Orthorhombic BaIrGa2 from first principles

The starting structure is a calculated one from the Alexandria database (agm002150967).

How was it computed?
Structure relaxed by r2SCAN in the program VASP. Also run on that structure: the hybrid HSE06 (VASP). Relaxed separately: PBEsol (GPAW) and the machine-learned potential SevenNet-0.

Computing times, on virtual CPUs of a shared Intel Xeon server
Method | k-points | One run
r2SCAN (VASP) | 9×9×5 | not given
r2SCAN (GPAW) | 9×9×5 | 4 min on 8 CPUs
PBEsol (GPAW) | 9×9×5 | 2.5 min on 4 CPUs
LAK (VASP) | 9×9×5 | not given
HSE06 (VASP) | 8×8×4 | not given
SevenNet-0 | n/a | under 1 s on 1 CPU
One run is the wall time to compute the 8-atom cell from scratch, at fixed geometry with those k-points, plus any analysis of its bands, orbitals and charges, which differs between methods. HSE06 (VASP) takes its exact exchange from every second k-point along each axis.

HSE06 tends to make a metal's bands too wide and its moments too large, so a GGA is often nearer to measurement. The density of states is a broadened average over interpolated bands, and can be 20% or more from the value at the Fermi level itself.

Where are the atoms?
{"space_group": "Cmcm (No. 63)", "abc_angstrom": [4.21, 12.046, 7.351], "angles": [90, 90, 90], "sites": [["Ga", "8f", 0, 0.6835, 0.0584], ["Ba", "4c", 0, 0.0484, 0.75], ["Ir", "4c", 0, 0.2166, 0.25]]}

What is known of its stability?
At 0 K, SevenNet-0 finds no imaginary vibration in a supercell of 64 atoms.

What does the calculation predict?
Method | Formation energy (eV/atom) | Volume per atom (Å³) | Bulk modulus (GPa) | Density of states at E_F (states/eV per atom)
r2SCAN | −0.606 | 23.30 | n/a | 0.47
HSE06 | n/a | n/a | n/a | 0.39
PBEsol | −0.498 | 22.74 | n/a | 0.51
SevenNet-0 | −0.564 | 23.33 | 62 | n/a

It has no band gap in r2SCAN, and the states at the Fermi level are mainly Ir d and Ga p. It has none in HSE06 either. With 12×12×7 k-points in place of 9×9×5, r2SCAN gives a density of states at E_F of 0.51 states/eV per atom.